Relaxed structures: BaPd2InAl

In BaPd2InAl, one Ba atom in 6 was replaced by Sr, Y or La. All runs used one cell of 30 atoms, in which the atoms and the lattice relaxed.

BaPd2InAl (Cmme), relaxed in r2SCAN:
{"group": "Cmme", "cell": {"a": 6.547, "b": 6.551, "c": 10.653}, "sites": [["Al", "4g", 0, 0.25, 0.1042], ["Ba", "4g", 0, 0.25, 0.7632], ["In", "4b", 0.25, 0, 0.5], ["Pd", "4a", 0.25, 0, 0], ["Pd", "4g", 0, 0.25, 0.3498]]}

BaPd2InAl (Cmme), relaxed in PBEsol:
{"group": "Cmme", "cell": {"a": 6.47, "b": 6.482, "c": 10.552}, "sites": [["Al", "4g", 0, 0.25, 0.1061], ["Ba", "4g", 0, 0.25, 0.7631], ["In", "4b", 0.25, 0, 0.5], ["Pd", "4a", 0.25, 0, 0], ["Pd", "4g", 0, 0.25, 0.3498]]}

Sr substituting for Ba in BaPd2InAl (Cmme), 1 in 6, relaxed in r2SCAN:
{"group": "Cmm2", "cell": {"a": 6.52, "b": 19.619, "c": 10.612}, "sites": [["Al", "2a", 0, 0, 0.9004], ["Al", "2b", 0, 0.5, 0.1082], ["Al", "4e", 0, 0.1657, 0.1052], ["Al", "4e", 0, 0.3336, 0.895], ["Ba", "2b", 0, 0.5, 0.7638], ["Ba", "4e", 0, 0.1665, 0.7624], ["Ba", "4e", 0, 0.3338, 0.2375], ["In", "4c", 0.25, 0.25, 0.4989], ["In", "8f", 0.2468, 0.0816, 0.4973], ["Pd", "2a", 0, 0, 0.6551], ["Pd", "2b", 0, 0.5, 0.3481], ["Pd", "4c", 0.25, 0.25, 0.0008], ["Pd", "4e", 0, 0.1649, 0.3483], ["Pd", "4e", 0, 0.3347, 0.6468], ["Pd", "8f", 0.249, 0.4173, 0.0031], ["Sr", "2a", 0, 0, 0.233]]}

Sr substituting for Ba in BaPd2InAl (Cmme), 1 in 6, relaxed in PBEsol:
{"group": "Cmm2", "cell": {"a": 6.449, "b": 19.404, "c": 10.522}, "sites": [["Al", "2a", 0, 0, 0.8977], ["Al", "2b", 0, 0.5, 0.1092], ["Al", "4e", 0, 0.166, 0.1069], ["Al", "4e", 0, 0.3337, 0.8931], ["Ba", "2b", 0, 0.5, 0.7637], ["Ba", "4e", 0, 0.1666, 0.7624], ["Ba", "4e", 0, 0.3338, 0.2373], ["In", "4c", 0.25, 0.25, 0.4988], ["In", "8f", 0.2475, 0.0819, 0.4979], ["Pd", "2a", 0, 0, 0.6543], ["Pd", "2b", 0, 0.5, 0.3483], ["Pd", "4c", 0.25, 0.25, 0.0005], ["Pd", "4e", 0, 0.1651, 0.3486], ["Pd", "4e", 0, 0.3345, 0.6474], ["Pd", "8f", 0.2494, 0.4172, 0.0027], ["Sr", "2a", 0, 0, 0.2338]]}

Y substituting for Ba in BaPd2InAl (Cmme), 1 in 6, relaxed in r2SCAN:
{"group": "Cmm2", "cell": {"a": 6.497, "b": 19.545, "c": 10.551}, "sites": [["Al", "2a", 0, 0, 0.9042], ["Al", "2b", 0, 0.5, 0.1133], ["Al", "4e", 0, 0.1642, 0.1061], ["Al", "4e", 0, 0.3337, 0.895], ["Ba", "2b", 0, 0.5, 0.764], ["Ba", "4e", 0, 0.1665, 0.7615], ["Ba", "4e", 0, 0.3339, 0.2388], ["In", "4c", 0.25, 0.25, 0.498], ["In", "8f", 0.2426, 0.0793, 0.4942], ["Pd", "2a", 0, 0, 0.6608], ["Pd", "2b", 0, 0.5, 0.3465], ["Pd", "4c", 0.25, 0.25, 0.0019], ["Pd", "4e", 0, 0.1619, 0.3459], ["Pd", "4e", 0, 0.3366, 0.6434], ["Pd", "8f", 0.2489, 0.4188, 0.0074], ["Y", "2a", 0, 0, 0.2237]]}

Y substituting for Ba in BaPd2InAl (Cmme), 1 in 6, relaxed in PBEsol:
{"group": "Cmm2", "cell": {"a": 6.427, "b": 19.328, "c": 10.466}, "sites": [["Al", "2a", 0, 0, 0.9007], ["Al", "2b", 0, 0.5, 0.1136], ["Al", "4e", 0, 0.1649, 0.1075], ["Al", "4e", 0, 0.3341, 0.8931], ["Ba", "2b", 0, 0.5, 0.7642], ["Ba", "4e", 0, 0.1667, 0.7615], ["Ba", "4e", 0, 0.334, 0.2385], ["In", "4c", 0.25, 0.25, 0.4977], ["In", "8f", 0.2441, 0.0799, 0.4952], ["Pd", "2a", 0, 0, 0.6589], ["Pd", "2b", 0, 0.5, 0.3466], ["Pd", "4c", 0.25, 0.25, 0.0013], ["Pd", "4e", 0, 0.1622, 0.3464], ["Pd", "4e", 0, 0.3363, 0.6445], ["Pd", "8f", 0.2499, 0.4186, 0.0071], ["Y", "2a", 0, 0, 0.2255]]}

La substituting for Ba in BaPd2InAl (Cmme), 1 in 6, relaxed in r2SCAN:
{"group": "Cmm2", "cell": {"a": 6.543, "b": 19.565, "c": 10.564}, "sites": [["Al", "2a", 0, 0, 0.9], ["Al", "2b", 0, 0.5, 0.11], ["Al", "4e", 0, 0.165, 0.1054], ["Al", "4e", 0, 0.3332, 0.8954], ["Ba", "2b", 0, 0.5, 0.7637], ["Ba", "4e", 0, 0.1666, 0.7624], ["Ba", "4e", 0, 0.3334, 0.238], ["In", "4c", 0.25, 0.25, 0.4994], ["In", "8f", 0.2462, 0.0809, 0.4961], ["La", "2a", 0, 0, 0.2312], ["Pd", "2a", 0, 0, 0.6556], ["Pd", "2b", 0, 0.5, 0.347], ["Pd", "4c", 0.25, 0.25, 0.0014], ["Pd", "4e", 0, 0.1637, 0.348], ["Pd", "4e", 0, 0.3357, 0.6462], ["Pd", "8f", 0.2491, 0.418, 0.004]]}

La substituting for Ba in BaPd2InAl (Cmme), 1 in 6, relaxed in PBEsol:
{"group": "Cmm2", "cell": {"a": 6.467, "b": 19.357, "c": 10.476}, "sites": [["Al", "2a", 0, 0, 0.8971], ["Al", "2b", 0, 0.5, 0.1107], ["Al", "4e", 0, 0.1653, 0.107], ["Al", "4e", 0, 0.3335, 0.8938], ["Ba", "2b", 0, 0.5, 0.7635], ["Ba", "4e", 0, 0.1667, 0.7623], ["Ba", "4e", 0, 0.3334, 0.2378], ["In", "4c", 0.25, 0.25, 0.4991], ["In", "8f", 0.2471, 0.0813, 0.4967], ["La", "2a", 0, 0, 0.2322], ["Pd", "2a", 0, 0, 0.6542], ["Pd", "2b", 0, 0.5, 0.3473], ["Pd", "4c", 0.25, 0.25, 0.0011], ["Pd", "4e", 0, 0.1638, 0.3482], ["Pd", "4e", 0, 0.3354, 0.647], ["Pd", "8f", 0.2499, 0.418, 0.0039]]}
